Monoclinic Cu2In2STeSe2 from first principles

Cu2In2STeSe2 was derived from Cu2Ga2SSe3 (C2; itself made from CuGaSe2 by substitution) by replacing Ga by In, then replacing 33.3% of the Se by Te in an ordered pattern.

We optimised the atoms and lattice with plane-wave PBE in GPAW, keeping the symmetry. We then ran the hybrid HSE06 (VASP) and PBE+U (VASP; U = 7 eV on Cu d) on the result.

Computing times, on virtual CPUs of a shared server
Method | k-points | One run
PBE (GPAW) | 5×5×5 | 3 min on 2 CPUs
PBE+U (VASP) | 5×5×5 | not given
r2SCAN (GPAW) | 5×5×5 | 8.9 min on 2 CPUs
HSE06 (VASP) | 3×3×3 | not given
One run is the wall time to compute the 8-atom cell from scratch, at fixed geometry with those k-points, plus any analysis of its bands, orbitals and charges, which differs between methods.

Spin-orbit coupling is left out of the properties listed below, though the crystal holds Te. The formation energy's elemental references include the S8 molecule.

data_Cu2In2STeSe2
_symmetry_space_group_name_H-M 'C2'
_symmetry_Int_Tables_number 5
_cell_length_a 13.212
_cell_length_b 5.908
_cell_length_c 5.894
_cell_angle_alpha 90
_cell_angle_beta 116.34
_cell_angle_gamma 90
loop_
_atom_site_label
_atom_site_fract_x
_atom_site_fract_y
_atom_site_fract_z
S1 0 0.3482 0
Cu1 0.124 0.1446 0.3464
In1 0.3732 0.1052 0.1101
Te1 0 0.9094 0.5
Se1 0.2505 0.3714 0.7193

In has 1 S at 2.55, 2 Se at 2.65 to 2.66 and 1 Te at 2.81 Å; Cu has 1 S at 2.31, 2 Se at 2.46 to 2.48 and 1 Te at 2.60 Å.

Property | Method and value
Band gap (eV) | PBE gives 0.00, HSE06 gives 0.76, PBE+U gives 0.27
Formation energy (eV/atom) | PBE gives −0.408
Volume per atom (Å³) | PBE gives 25.77

It has no band gap in PBE.

At 0 K, the machine-learned potential PET-MAD-S 1.6 finds no imaginary vibration in a supercell of 64 atoms. Its PBE energy of mixing from Cu2In2SSe3 and Cu2In2STe3 in the C2 structure is +4 meV/atom.